Relaxed structures: ScInAlN3

In ScInAlN3, every In atom was replaced by Ga or Y. Each began in the structure of ScInAlN3, and the atoms and the lattice relaxed within its symmetry.

ScInAlN3 (P-3m1), relaxed in r2SCAN (our DFT code):
{"group": "P-3m1", "cell": {"a": 3.117, "c": 15.326}, "sites": [["Al", "2c", 0, 0, 0.2443], ["In", "2d", "1/3", "2/3", 0.4097], ["N", "1a", 0, 0, 0], ["N", "1b", 0, 0, 0.5], ["N", "2d", "1/3", "2/3", 0.171], ["N", "2d", "1/3", "2/3", 0.6836], ["Sc", "2d", "1/3", "2/3", 0.9144]]}

ScInAlN3 (P-3m1), relaxed in PBEsol (our DFT code):
{"group": "P-3m1", "cell": {"a": 3.11, "c": 15.28}, "sites": [["Al", "2c", 0, 0, 0.2434], ["In", "2d", "1/3", "2/3", 0.4094], ["N", "1a", 0, 0, 0], ["N", "1b", 0, 0, 0.5], ["N", "2d", "1/3", "2/3", 0.17], ["N", "2d", "1/3", "2/3", 0.6845], ["Sc", "2d", "1/3", "2/3", 0.9148]]}

ScInAlN3 (P-3m1), relaxed in LDA (Quantum ESPRESSO):
{"group": "P-3m1", "cell": {"a": 3.083, "c": 15.149}, "sites": [["Al", "2c", 0, 0, 0.2435], ["In", "2d", "1/3", "2/3", 0.4095], ["N", "1a", 0, 0, 0], ["N", "1b", 0, 0, 0.5], ["N", "2d", "1/3", "2/3", 0.1701], ["N", "2d", "1/3", "2/3", 0.6841], ["Sc", "2d", "1/3", "2/3", 0.9147]]}

ScInAlN3 (P-3m1), relaxed in r2SCAN+SOC (our DFT code):
{"group": "P-3m1", "cell": {"a": 3.117, "c": 15.326}, "sites": [["Al", "2c", 0, 0, 0.2443], ["In", "2d", "1/3", "2/3", 0.4097], ["N", "1a", 0, 0, 0], ["N", "1b", 0, 0, 0.5], ["N", "2d", "1/3", "2/3", 0.171], ["N", "2d", "1/3", "2/3", 0.6836], ["Sc", "2d", "1/3", "2/3", 0.9144]]}

ScGaAlN3 (P-3m1), relaxed in PBEsol (our DFT code):
{"group": "P-3m1", "cell": {"a": 3.01, "c": 14.714}, "sites": [["Al", "2c", 0, 0, 0.256], ["Ga", "2d", "1/3", "2/3", 0.4174], ["N", "1a", 0, 0, 0], ["N", "1b", 0, 0, 0.5], ["N", "2d", "1/3", "2/3", 0.1795], ["N", "2d", "1/3", "2/3", 0.6665], ["Sc", "2d", "1/3", "2/3", 0.9103]]}

ScGaAlN3 (P-3m1), relaxed in r2SCAN+SOC (our DFT code):
{"group": "P-3m1", "cell": {"a": 3.014, "c": 14.749}, "sites": [["Al", "2c", 0, 0, 0.2568], ["Ga", "2d", "1/3", "2/3", 0.4177], ["N", "1a", 0, 0, 0], ["N", "1b", 0, 0, 0.5], ["N", "2d", "1/3", "2/3", 0.1805], ["N", "2d", "1/3", "2/3", 0.6658], ["Sc", "2d", "1/3", "2/3", 0.9098]]}

ScYAlN3 (P-3m1), relaxed in PBEsol (our DFT code):
{"group": "P-3m1", "cell": {"a": 3.179, "c": 15.406}, "sites": [["Al", "2c", 0, 0, 0.2394], ["N", "1a", 0, 0, 0], ["N", "1b", 0, 0, 0.5], ["N", "2d", "1/3", "2/3", 0.1666], ["N", "2d", "1/3", "2/3", 0.6886], ["Sc", "2d", "1/3", "2/3", 0.9163], ["Y", "2d", "1/3", "2/3", 0.4051]]}

ScYAlN3 (P-3m1), relaxed in LDA (Quantum ESPRESSO):
{"group": "P-3m1", "cell": {"a": 3.154, "c": 15.29}, "sites": [["Al", "2c", 0, 0, 0.239], ["N", "1a", 0, 0, 0], ["N", "1b", 0, 0, 0.5], ["N", "2d", "1/3", "2/3", 0.1663], ["N", "2d", "1/3", "2/3", 0.689], ["Sc", "2d", "1/3", "2/3", 0.9164], ["Y", "2d", "1/3", "2/3", 0.4048]]}

ScYAlN3 (P-3m1), relaxed in r2SCAN+SOC (our DFT code):
{"group": "P-3m1", "cell": {"a": 3.191, "c": 15.507}, "sites": [["Al", "2c", 0, 0, 0.2394], ["N", "1a", 0, 0, 0], ["N", "1b", 0, 0, 0.5], ["N", "2d", "1/3", "2/3", 0.167], ["N", "2d", "1/3", "2/3", 0.6888], ["Sc", "2d", "1/3", "2/3", 0.9162], ["Y", "2d", "1/3", "2/3", 0.4051]]}

ScYAlN3 (P-3m1), held on the lattice of ScInAlN3, relaxed in r2SCAN (our DFT code):
{"group": "P-3m1", "cell": {"a": 3.117, "c": 15.326}, "sites": [["Al", "2c", 0, 0, 0.2389], ["N", "1a", 0, 0, 0], ["N", "1b", 0, 0, 0.5], ["N", "2d", "1/3", "2/3", 0.1671], ["N", "2d", "1/3", "2/3", 0.69], ["Sc", "2d", "1/3", "2/3", 0.9162], ["Y", "2d", "1/3", "2/3", 0.4046]]}

ScYAlN3 (P-3m1), held on the lattice of ScInAlN3, relaxed in PBEsol (our DFT code):
{"group": "P-3m1", "cell": {"a": 3.11, "c": 15.28}, "sites": [["Al", "2c", 0, 0, 0.2389], ["N", "1a", 0, 0, 0], ["N", "1b", 0, 0, 0.5], ["N", "2d", "1/3", "2/3", 0.1667], ["N", "2d", "1/3", "2/3", 0.6897], ["Sc", "2d", "1/3", "2/3", 0.9163], ["Y", "2d", "1/3", "2/3", 0.4047]]}

ScYAlN3 (P-3m1), held on the lattice of ScInAlN3, relaxed in r2SCAN+SOC (our DFT code):
{"group": "P-3m1", "cell": {"a": 3.117, "c": 15.326}, "sites": [["Al", "2c", 0, 0, 0.2389], ["N", "1a", 0, 0, 0], ["N", "1b", 0, 0, 0.5], ["N", "2d", "1/3", "2/3", 0.1671], ["N", "2d", "1/3", "2/3", 0.69], ["Sc", "2d", "1/3", "2/3", 0.9162], ["Y", "2d", "1/3", "2/3", 0.4046]]}
